Relaxed structures: NbP

A uniaxial stress strained NbP along [110]. Positive strain is tensile. The atoms and the rest of the lattice relaxed, so that the only stress is the imposed one.

NbP (I41md), -1.6% uniaxial strain along [110], relaxed in r2SCAN (VASP):
{"group": "Fdd2", "cell": {"a": 4.643, "b": 4.719, "c": 11.534}, "sites": [["Nb", "8a", 0, 0, 0.4995], ["P", "8a", 0, 0, 0.0832]]}

NbP (I41md), -1.6% uniaxial strain along [110], relaxed in PBEsol (VASP):
{"group": "Fdd2", "cell": {"a": 4.619, "b": 4.69, "c": 11.384}, "sites": [["Nb", "8a", 0, 0, 0.4997], ["P", "8a", 0, 0, 0.0829]]}

NbP (I41md), -0.8% uniaxial strain along [110], relaxed in r2SCAN (VASP):
{"group": "Fdd2", "cell": {"a": 4.68, "b": 4.72, "c": 11.487}, "sites": [["Nb", "8a", 0, 0, 0.4997], ["P", "8a", 0, 0, 0.083]]}

NbP (I41md), -0.8% uniaxial strain along [110], relaxed in PBEsol (VASP):
{"group": "Fdd2", "cell": {"a": 4.656, "b": 4.691, "c": 11.338}, "sites": [["Nb", "8a", 0, 0, 0.4999], ["P", "8a", 0, 0, 0.0827]]}

NbP (I41md), +0.8% uniaxial strain along [110], relaxed in r2SCAN (VASP):
{"group": "Fdd2", "cell": {"a": 4.716, "b": 4.756, "c": 11.416}, "sites": [["Nb", "8a", 0, 0, 0.75], ["P", "8a", 0, 0, 0.1673]]}

NbP (I41md), +0.8% uniaxial strain along [110], relaxed in PBEsol (VASP):
{"group": "Fdd2", "cell": {"a": 4.693, "b": 4.731, "c": 11.247}, "sites": [["Nb", "8a", 0, 0, 0.7496], ["P", "8a", 0, 0, 0.1678]]}

NbP (I41md), +1.6% uniaxial strain along [110], relaxed in r2SCAN (VASP):
{"group": "Fdd2", "cell": {"a": 4.717, "b": 4.794, "c": 11.368}, "sites": [["Nb", "8a", 0, 0, 0.7499], ["P", "8a", 0, 0, 0.1675]]}

NbP (I41md), +1.6% uniaxial strain along [110], relaxed in PBEsol (VASP):
{"group": "Fdd2", "cell": {"a": 4.691, "b": 4.769, "c": 11.213}, "sites": [["Nb", "8a", 0, 0, 0.7495], ["P", "8a", 0, 0, 0.1679]]}

NbP (I41md), +1.6% uniaxial strain along [110], other dimensions held, relaxed in r2SCAN (VASP):
{"group": "Fdd2", "cell": {"a": 4.718, "b": 4.794, "c": 11.448}, "sites": [["Nb", "8a", 0, 0, 0.7501], ["P", "8a", 0, 0, 0.1673]]}

NbP (I41md), +1.6% uniaxial strain along [110], other dimensions held, relaxed in PBEsol (VASP):
{"group": "Fdd2", "cell": {"a": 4.694, "b": 4.769, "c": 11.283}, "sites": [["Nb", "8a", 0, 0, 0.7496], ["P", "8a", 0, 0, 0.1677]]}
